Nb2RhSi2 (P4/mbm)

Nb2RhSi2 was built from Ti2RhSi2 (P4/mbm) by replacing Ti by Nb.

How was it computed?
The geometry is from r2SCAN (our DFT code, 500 eV cutoff) under symmetry constraints. Values from PBEsol (our DFT code) follow a separate relaxation.

Computing times, on virtual CPUs of a shared AMD EPYC server
Method | k-points | One run
r2SCAN (our DFT code) | 5×5×8 | 43 s on 1 CPU
PBEsol (our DFT code) | 5×5×8 | 25 s on 1 CPU
OFR2 (VASP) | 5×5×8 | not given
r2SCAN+D3(BJ)-ATM (our DFT code) | 5×5×8 | 31 s on 1 CPU
HSE06 (our DFT code) | 5×5×8 | 48 s on 4 CPUs
HISS (our DFT code) | 5×5×8 | 48 s on 4 CPUs
One run is the wall time to compute the 10-atom cell from scratch, at fixed geometry with those k-points, plus any analysis of its bands, orbitals and charges, which differs between methods.

The resistivity is only the part that phonons cause in a perfect, ordered crystal, by the Boltzmann equation with harmonic phonons and no thermal expansion. In tests, half of 74 compounds measured 1.1 to 2 times r2SCAN's value, or 1.2 to 2.1 times PBEsol's, in part from their defects. A quarter measured more, carbides often several times as much, and a few about a third less than was computed. With a mean free path under about 3 nm a real metal's resistivity begins to saturate. That is left out, and may be why PBEsol puts titanium's and vanadium's about 25% high. Vanadium's is 60% high in r2SCAN, which makes its coupling too strong. The mean over directions is the inverse of the mean conductivity, and is near a polycrystal's value.

Where are the atoms?
The crystal is tetragonal (P4/mbm). Its primitive cell in POSCAR format:
Nb2RhSi2
1.0
6.2769 0 0
0 6.2769 0
0 0 3.7859
Si Nb Rh
4 4 2
Direct
0.367 0.867 0.5
0.633 0.133 0.5
0.133 0.367 0.5
0.867 0.633 0.5
0.1699 0.6699 0
0.8301 0.3301 0
0.3301 0.1699 0
0.6699 0.8301 0
0 0 0.5
0.5 0.5 0.5

What does the calculation predict?
Method | Formation energy (eV/atom) | Volume per atom (Å³) | Resistivity from phonons at 300 K (mean over directions), in μΩ cm | Bulk modulus (GPa)
r2SCAN | −0.729 | 14.92 | 79.4 | n/a
PBEsol | −0.752 | 14.72 | 69.3 | 219

It has no band gap in r2SCAN, and the states at the Fermi level are mainly Nb d. It has none in HSE06 or HISS either.

What is known of its stability?
At 0 K, r2SCAN finds no imaginary vibration in a supercell of 120 atoms.